Relaxed structures from a DFT study of Ti on Nb's site in LiNbO3 (R3c)

They can include metastable forms and reference structures, such as a clean host or a free molecule. Learned potentials proposed many of the starting structures, and made any amorphous part.

A periodic cell (Li16Nb15O48Ti, net moment 1 μB), relaxed in DD-RSH-CAM:
80
Lattice="-5.1376 -8.8986 0 -10.2753 0 0 -5.1376 -2.9662 -9.2559" pbc="T T T"
Nb -12.869 -10.356 -8.568
Nb -18.019 -10.382 -8.532
Nb -15.395 -5.898 -8.518
Nb -10.256 -5.942 -8.548
O -14.48 -10.617 -7.677
O -9.344 -10.631 -7.677
O -17.373 -8.869 -7.66
O -12.243 -8.882 -7.659
O -14.396 -7.216 -7.656
O -9.264 -7.232 -7.663
O -11.893 -6.191 -7.681
O -6.756 -6.175 -7.671
O -9.68 -4.425 -7.654
O -11.862 -2.787 -7.662
O -6.718 -2.78 -7.659
O -14.801 -4.414 -7.616
Li -12.812 -4.518 -7.075
Li -15.42 -8.883 -6.968
Li -10.265 -8.947 -6.935
Li -7.714 -4.47 -6.94
Ti -5.352 -2.927 -6.337
Nb -12.844 -7.409 -6.228
Nb -7.697 -7.42 -6.235
Nb -10.297 -2.944 -6.243
O -10.882 -10.365 -5.371
O -16.035 -10.329 -5.362
O -13.858 -8.699 -5.35
O -8.708 -8.707 -5.351
O -13.446 -5.874 -5.36
O -8.318 -5.898 -5.369
O -11.373 -4.219 -5.371
O -6.195 -4.204 -5.369
O -11.229 -7.655 -5.349
O -16.36 -7.637 -5.342
O -8.709 -3.196 -5.338
O -13.839 -3.07 -5.275
Li -5.139 -5.866 -4.704
Li -7.674 -10.311 -4.636
Li -10.228 -5.951 -4.631
Li -7.698 -1.492 -4.631
Nb -15.396 -8.889 -3.915
Nb -10.269 -8.941 -3.938
Nb -12.799 -4.487 -3.884
Nb -7.678 -4.449 -3.938
O -9.324 -4.72 -3.066
O -4.184 -4.669 -3.064
O -11.891 -9.159 -3.045
O -6.752 -9.144 -3.044
O -14.785 -7.384 -3.026
O -9.666 -7.423 -3.042
O -11.828 -5.784 -3.023
O -6.683 -5.743 -3.049
O -12.207 -2.965 -3.007
O -7.109 -2.938 -3.025
O -9.264 -1.291 -3.039
O -4.111 -1.322 -3.045
Li -7.703 -7.429 -2.366
Li -12.821 -7.448 -2.301
Li -10.237 -2.995 -2.331
Li -5.137 -2.975 -2.345
Nb -10.266 -5.944 -1.601
Nb -5.137 -5.935 -1.611
Nb -7.698 -1.485 -1.604
Nb -2.557 -1.49 -1.599
O -13.448 -8.858 -0.735
O -8.315 -8.875 -0.726
O -11.273 -7.226 -0.722
O -6.142 -7.22 -0.723
O -13.79 -6.162 -0.723
O -8.628 -6.175 -0.718
O -10.863 -4.433 -0.731
O -5.742 -4.416 -0.737
O -8.717 -2.764 -0.712
O -3.571 -2.777 -0.715
O -11.219 -1.712 -0.702
O -6.085 -1.718 -0.718
Li -15.398 -8.885 -0.004
Li -10.296 -8.898 -0.03
Li -12.81 -4.455 -0.009
Li -7.699 -4.433 -0.025

A periodic cell (Li16Nb15O48Ti, charge -1), relaxed in DD-RSH-CAM:
80
Lattice="-5.1376 -8.8986 0 -10.2753 0 0 -5.1376 -2.9662 -9.2559" pbc="T T T"
Li -5.137 -2.961 -9.18
Nb -17.999 -10.382 -8.534
Nb -12.832 -10.394 -8.536
Nb -15.402 -5.914 -8.535
Nb -10.274 -5.93 -8.529
O -14.47 -10.615 -7.669
O -9.31 -10.63 -7.651
O -17.366 -8.862 -7.665
O -12.237 -8.857 -7.672
O -14.405 -7.227 -7.665
O -9.281 -7.229 -7.654
O -11.897 -6.15 -7.658
O -6.763 -6.176 -7.677
O -9.649 -4.423 -7.654
O -11.826 -2.771 -7.672
O -14.823 -4.425 -7.644
O -6.694 -2.749 -7.65
Li -15.412 -8.901 -6.984
Li -10.287 -8.974 -6.935
Li -12.894 -4.411 -6.934
Li -7.627 -4.432 -6.941
Nb -12.848 -7.417 -6.234
Nb -7.704 -7.416 -6.232
Nb -10.276 -2.96 -6.232
Ti -5.138 -2.963 -6.192
O -16.034 -10.343 -5.354
O -13.854 -8.713 -5.353
O -11.233 -7.65 -5.352
O -8.312 -5.899 -5.361
O -11.288 -4.249 -5.361
O -10.848 -10.344 -5.341
O -8.699 -8.707 -5.344
O -16.359 -7.638 -5.345
O -13.467 -5.912 -5.347
O -6.173 -4.222 -5.342
O -13.815 -3.23 -5.333
O -8.668 -3.175 -5.334
Li -12.804 -10.389 -4.684
Li -5.148 -5.888 -4.684
Li -12.875 -1.509 -4.679
Li -10.273 -5.928 -4.627
Nb -15.412 -8.896 -3.912
Nb -10.288 -8.941 -3.939
Nb -12.874 -4.413 -3.94
Nb -7.66 -4.436 -3.94
O -9.679 -7.396 -3.061
O -11.84 -5.719 -3.061
O -9.309 -4.694 -3.066
O -11.908 -9.141 -3.037
O -6.757 -9.123 -3.031
O -14.792 -7.39 -3.026
O -6.686 -5.743 -3.036
O -4.194 -4.684 -3.022
O -12.233 -2.92 -3.034
O -7.091 -2.93 -3.015
O -9.278 -1.292 -3.028
O -4.129 -1.294 -3.018
Li -12.817 -7.395 -2.34
Li -7.735 -7.404 -2.342
Li -10.266 -2.999 -2.344
Li -5.134 -2.968 -2.334
Nb -10.276 -5.931 -1.633
Nb -5.144 -5.932 -1.599
Nb -7.708 -1.476 -1.599
Nb -2.566 -1.483 -1.598
O -11.296 -7.216 -0.751
O -10.88 -4.412 -0.751
O -13.463 -8.866 -0.714
O -8.319 -8.869 -0.717
O -6.148 -7.224 -0.717
O -13.801 -6.16 -0.711
O -8.661 -6.171 -0.743
O -5.754 -4.416 -0.719
O -8.716 -2.77 -0.719
O -3.578 -2.774 -0.72
O -11.228 -1.707 -0.706
O -6.092 -1.706 -0.711
Li -10.284 -8.868 -0.029
Li -12.816 -4.453 -0.029
Li -7.723 -4.467 -0.03

A periodic cell (Li16Nb15O48Ti, charge +2, atomic moments summing to 0.8 μB), relaxed in r2SCAN:
80
Lattice="-5.1376 -8.8986 0 -10.2753 0 0 -5.1376 -2.9662 -9.2559" pbc="T T T"
Li -7.736 -7.45 -9.214
Li -12.785 -7.355 -9.24
Li -10.297 -2.978 -9.232
Nb -12.88 -10.335 -8.554
Nb -15.422 -6.024 -8.607
Nb -10.246 -5.932 -8.559
Nb -18.054 -10.397 -8.537
O -9.452 -10.655 -7.71
O -14.539 -10.545 -7.661
O -17.34 -8.856 -7.658
O -14.401 -7.318 -7.668
O -9.266 -7.3 -7.672
O -11.93 -6.203 -7.679
O -6.791 -6.119 -7.682
O -14.633 -4.477 -7.674
O -6.811 -2.927 -7.698
O -11.896 -2.85 -7.67
O -12.115 -8.919 -7.574
O -9.66 -4.387 -7.647
Li -10.212 -8.886 -7.065
Li -12.734 -4.556 -7.078
Li -15.438 -8.89 -6.905
Li -7.849 -4.504 -6.892
Ti -5.351 -3.313 -6.655
Nb -12.839 -7.415 -6.215
Nb -7.692 -7.418 -6.236
Nb -10.329 -2.908 -6.243
O -16.134 -10.283 -5.354
O -13.838 -8.786 -5.358
O -16.293 -7.576 -5.352
O -8.411 -5.869 -5.393
O -13.506 -5.825 -5.365
O -6.186 -4.35 -5.446
O -11.44 -4.238 -5.375
O -8.673 -3.155 -5.354
O -8.7 -8.742 -5.309
O -11.168 -7.679 -5.322
O -4.083 -2.521 -5.253
O -5.243 -1.829 -5.211
Li -10.222 -5.88 -4.683
Li -5.138 -5.869 -4.64
Li -7.644 -10.246 -4.457
Li -7.914 -1.516 -4.494
Nb -7.706 -4.462 -3.95
Nb -15.399 -8.854 -3.914
Nb -10.187 -8.792 -3.831
Nb -12.765 -4.568 -3.831
O -11.909 -9.13 -3.119
O -6.699 -5.802 -3.06
O -9.396 -4.657 -3.072
O -4.253 -4.602 -3.112
O -12.214 -2.92 -3.071
O -7.021 -2.893 -3.104
O -9.268 -1.344 -3.064
O -6.786 -9.09 -3.021
O -14.703 -7.335 -3.036
O -9.496 -7.31 -2.966
O -11.834 -5.906 -2.992
O -4.122 -1.287 -2.943
Li -10.266 -2.942 -2.38
Li -7.603 -7.422 -2.283
Li -5.119 -2.952 -2.331
Li -12.848 -7.489 -2.249
Nb -10.23 -5.94 -1.555
Nb -5.137 -5.908 -1.621
Nb -7.68 -1.511 -1.629
Nb -2.553 -1.475 -1.558
O -13.474 -8.826 -0.792
O -5.808 -4.369 -0.754
O -8.68 -2.86 -0.751
O -8.374 -8.828 -0.705
O -11.225 -7.276 -0.7
O -6.142 -7.26 -0.735
O -13.741 -6.116 -0.731
O -8.559 -6.058 -0.659
O -10.979 -4.385 -0.75
O -3.535 -2.859 -0.702
O -11.124 -1.663 -0.73
O -6.024 -1.671 -0.726
Li -15.371 -8.861 -0.256
